Orthorhombic Mo2W3C5 from first principles

This crystal was built from Ta2W3C5 (Amm2; itself made from WC by substitution) by replacing Ta by Mo.

We optimised the atoms and lattice with plane-wave r2SCAN, keeping the symmetry. For comparison we relaxed it with PBEsol.

Computing times, on virtual CPUs of a shared Intel Xeon server
Method | k-points | One run
r2SCAN | 11×7×7 | 3 min on 1 CPU
PBEsol | 11×7×7 | 2 min on 1 CPU
r2SCAN+D3(BJ) | 11×7×7 | 1.7 min on 1 CPU
HSE06 | 10×7×7 | 1.9 min on 8 CPUs
HSEsol+SOC | 10×7×7 | 7.3 min on 16 CPUs
One run is the wall time to compute the 10-atom cell from scratch, at fixed geometry with those k-points, plus any analysis of its bands, orbitals and charges, which differs between methods.

The formation energy's elemental references include diamond-cubic C. The resistivity is only the part that phonons cause in a perfect, ordered crystal, by the Boltzmann equation with harmonic phonons and no thermal expansion. In tests, half of 74 compounds measured 1.1 to 2 times r2SCAN's value, or 1.2 to 2.1 times PBEsol's, in part from their defects. A quarter measured more, carbides often several times as much, and a few about a third less than was computed. Spin-orbit coupling is left out, and can matter with W: in tests with Ta, W, Re, Ir and Pt, leaving it out put the resistivity 4 to 36% low. The mean over directions is the inverse of the mean conductivity, and is near a polycrystal's value.

Property | Method and value
Formation energy (eV/atom) | r2SCAN gives −0.227, PBEsol gives −0.240
Volume per atom (Å³) | r2SCAN gives 10.39, PBEsol gives 10.24
Resistivity from phonons at 300 K (mean over directions), in μΩ cm | r2SCAN gives 11.3, PBEsol gives 9.8
Bulk modulus (GPa) | PBEsol gives 394

It has no band gap in r2SCAN, and the states at the Fermi level are mainly W d and Mo d. It has none in HSE06 or HSEsol+SOC either. The machine-learned potential MACE-MPA-0 disagrees on the formation energy, giving −0.107 eV/atom.

At 0 K, r2SCAN finds no imaginary vibration in a supercell of 200 atoms.

The crystal is orthorhombic (Amm2). Its primitive cell in extended XYZ format, in Å:
10
Lattice="2.8294 0 0 0 7.2785 2.5224 0 -7.2785 2.5224" pbc="T T T"
C 1.415 0 1.672
C 1.415 -1.454 4.214
C 1.415 -2.922 1.676
C 1.415 2.922 1.676
C 1.415 1.454 4.214
Mo 0 -1.454 2.521
Mo 0 1.454 2.521
W 0 0 0.004
W 0 4.368 2.522
W 0 -4.368 2.522